Ti4NbMoNi2 (P4/mmm)

Ti4NbMoNi2 was modelled from Ti2CrCo (P4/mmm) by making a 1 + 1 superlattice of Cr and Mo (110) planes, then replacing Co by Ni, then replacing Cr by Nb.

r2SCAN: meta-GGA DFT (our DFT code), gave the structure
HSE06: hybrid DFT (our DFT code), relaxed for itself
PBEsol: plane-wave DFT (our DFT code), relaxed for itself
SevenNet-l3i5: machine-learned potential, relaxed for itself

Computing times, on virtual CPUs of a shared AMD EPYC server
Method | k-points | One run
r2SCAN (our DFT code) | 9×9×6 | 59 s on 1 CPU
PBEsol (our DFT code) | 9×9×6 | 36 s on 1 CPU
r2SCAN+rVV10 (our DFT code) | 9×9×6 | 33 s on 1 CPU
OFR2 (VASP) | 9×9×6 | not given
HSE06 (our DFT code) | 7×7×5 | 56 s on 4 CPUs
SevenNet-l3i5 | n/a | under 1 s on 1 CPU
PBEsol+DMFT (w2dynamics) | 8×8×6 | not given
One run is the wall time to compute the 8-atom cell from scratch, at fixed geometry with those k-points, plus any analysis of its bands, orbitals and charges, which differs between methods. DMFT's k-points and times are for primitive cells, which can have fewer atoms, and one run covers its bands and all the iterations of its loop.

The properties listed below are for a state with no moment on Ni. HSE06 tends to make a metal's bands too wide and its moments too large, so a GGA is often nearer to measurement. The density of states is a broadened average over interpolated bands, and can be 20% or more from the value at the Fermi level itself.

Formation energy (eV/atom): r2SCAN gives −0.198, HSE06 gives −0.158, PBEsol gives −0.227, SevenNet-l3i5 gives −0.270
Volume per atom (Å³): r2SCAN gives 14.91, HSE06 gives 14.89, PBEsol gives 14.55, SevenNet-l3i5 gives 15.23
Bulk modulus (GPa): r2SCAN gives 160, HSE06 gives 162, PBEsol gives 165, SevenNet-l3i5 gives 154
Density of states at E_F (states/eV per atom): r2SCAN gives 0.96, HSE06 gives 0.68, PBEsol gives 0.97
Shear modulus (GPa): r2SCAN gives 50, HSE06 gives 53, PBEsol gives 54, SevenNet-l3i5 gives 24
Debye temperature from elasticity (K): r2SCAN gives 366, HSE06 gives 375, PBEsol gives 378, SevenNet-l3i5 gives 257

It has no band gap in r2SCAN. It has none in HSE06 either. Dynamical mean-field theory (PBEsol+DMFT in w2dynamics; U = 3.2 eV and J = 0.53 eV on Mo d; U = 3 eV and J = 0.48 eV on Nb d; U = 8.5 eV and J = 0.93 eV on Ni d; U = 3.7 eV and J = 0.57 eV on Ti d) describes the paramagnet at 600 K. Such results depend on U and J. The paramagnet is a Fermi liquid. It has a mass enhancement of 1.2 and no large unscreened d moment.

At 0 K, PBEsol finds no imaginary vibration at the zone centre.

data_Ti4NbMoNi2
_symmetry_space_group_name_H-M 'P4/mmm'
_symmetry_Int_Tables_number 123
_cell_length_a 4.414
_cell_length_b 4.414
_cell_length_c 6.12
_cell_angle_alpha 90
_cell_angle_beta 90
_cell_angle_gamma 90
loop_
_atom_site_label
_atom_site_fract_x
_atom_site_fract_y
_atom_site_fract_z
Ti1 0 0.5 0.2586
Mo1 0.5 0.5 0
Nb1 0 0 0
Ni1 0.5 0.5 0.5
Ni2 0 0 0.5